Relaxed structures: SrZrO3

In SrZrO3, every Sr atom was replaced by Mg, Ba or Pb. Each began in the structure of SrZrO3, and the atoms and the lattice relaxed within its symmetry.

MgZrO3 (Cmcm), unstable to distortion according to a learned potential, relaxed in PBEsol (VASP):
{"group": "Cmcm", "cell": {"a": 7.841, "b": 7.764, "c": 7.791}, "sites": [["Mg", "4c", 0, 0.0198, 0.75], ["Mg", "4c", 0, 0.4528, 0.75], ["O", "8e", 0.1614, 0.5, 0], ["O", "8f", 0, 0.1682, 0.0695], ["O", "8g", 0.1655, 0.2295, 0.75], ["Zr", "8d", 0.25, 0.25, 0]]}

PbZrO3 (Cmcm), relaxed in PBEsol (VASP):
{"group": "Cmcm", "cell": {"a": 8.166, "b": 8.27, "c": 8.269}, "sites": [["O", "8e", 0.2083, 0.5, 0], ["O", "8f", 0, 0.2093, 0.0405], ["O", "8g", 0.203, 0.2513, 0.75], ["Pb", "4c", 0, 0.0062, 0.75], ["Pb", "4c", 0, 0.4911, 0.75], ["Zr", "8d", 0.25, 0.25, 0]]}

BaZrO3 (Cmcm), held on the lattice of SrZrO3, relaxed in PBEsol (VASP):
{"group": "Cmcm", "cell": {"a": 8.14, "b": 8.238, "c": 8.204}, "sites": [["Ba", "4c", 0, 0.0004, 0.25], ["Ba", "4c", 0, 0.4997, 0.25], ["O", "8e", 0.2498, 0, 0], ["O", "8f", 0, 0.2502, 0.0341], ["O", "8g", 0.2166, 0.25, 0.75], ["Zr", "8d", 0.25, 0.25, 0]]}
